Relaxed structures: ZrO2

Biaxial strain was applied to ZrO2 in the (001) plane. Positive strain is tensile. The atoms and the rest of the lattice relaxed, so that the only stress is the imposed one.

ZrO2 (P21/c), +1.5% biaxial strain in the (001) plane, relaxed in PBEsol (Quantum ESPRESSO):
{"group": "P2_1/c", "cell": {"a": 5.205, "b": 5.291, "c": 5.233, "beta": 100.21}, "sites": [["O", "4e", 0.0704, 0.159, 0.8359], ["O", "4e", 0.4519, 0.7422, 0.9805], ["Zr", "4e", 0.2761, 0.0437, 0.2088]]}

ZrO2 (P21/c), +3% biaxial strain in the (001) plane, relaxed in PBEsol (Quantum ESPRESSO):
{"group": "P2_1/c", "cell": {"a": 5.282, "b": 5.369, "c": 5.182, "beta": 100.88}, "sites": [["O", "4e", 0.0698, 0.1564, 0.8325], ["O", "4e", 0.4556, 0.742, 0.9804], ["Zr", "4e", 0.2752, 0.0446, 0.2083]]}

ZrO2 (P21/c), +3% biaxial strain in the (001) plane, other dimensions held, relaxed in PBEsol (Quantum ESPRESSO):
{"group": "P2_1/c", "cell": {"a": 5.282, "b": 5.369, "c": 5.3, "beta": 99.89}, "sites": [["O", "4e", 0.066, 0.1678, 0.8459], ["O", "4e", 0.458, 0.7417, 0.9745], ["Zr", "4e", 0.2745, 0.047, 0.2102]]}
